Crystal record: InScGa2Al2N6 (Cm)

InScGa2Al2N6 was modelled from InGa3Al2N6 (Cm; itself made from GaN by substitution) by replacing 33.3% of the Ga by Sc in an ordered pattern.

The DFT code relaxed the cell in PBE, with the DFT code's soft PAW datasets, plane waves to 420 eV, Gaussian smearing of 0.02 eV. That geometry also served for the hybrid HSEsol. A copy was also relaxed with the machine-learned potential PET-OMat-S+D3(BJ).

Computing times, on virtual CPUs of a shared Intel Xeon (Granite Rapids) server
Method | k-points | One run
PBE | 8×8×3 | 3 min on 1 CPU
r2SCAN | 8×8×3 | 2 min on 1 CPU
HSEsol | 4×4×2 | 4.4 min on 2 CPUs
PET-OMat-S+D3(BJ) | n/a | under 1 s on 1 CPU
One run is the wall time to compute the 12-atom cell from scratch, at fixed geometry with those k-points, plus any analysis of its bands, orbitals and charges, which differs between methods.

Monoclinic, Cm (No. 8), with a = 12.109 Å, b = 3.283 Å, c = 7.748 Å, β = 104.1°
N 2a (0.8600, 0, 0.839), 2a (0.2439, 0, 0.119), 2a (0.5137, 0, 0.143), 2a (0.9117, 0, 0.408), 2a (0.1674, 0, 0.479), 2a (0.5593, 0, 0.758)
Al 2a (0.4456, 0, 0.892), 2a (0.3943, 0, 0.273)
Sc 2a (0.7189, 0, 0.954)
Ga 2a (0.1071, 0, 0.222), 2a (0.0484, 0, 0.608)
In 2a (0.7799, 0, 0.554)

At 0 K, PET-OMat-S+D3(BJ) finds no imaginary vibration at the zone centre. Its PBE energy of mixing from InGa3Al2N6 and InSc3Al2N6 in the Cm structure is +11 meV/atom.

Method | Band gap (eV) | Formation energy (eV/atom) | Volume per atom (Å³) | Bulk modulus (GPa)
PBE | 1.86 | −0.805 | 12.45 | n/a
HSEsol | 2.99 | n/a | n/a | n/a
PET-OMat-S+D3(BJ) | n/a | −0.979 | 12.18 | 165

In PBE the gap is direct; the valence edge is mainly N p.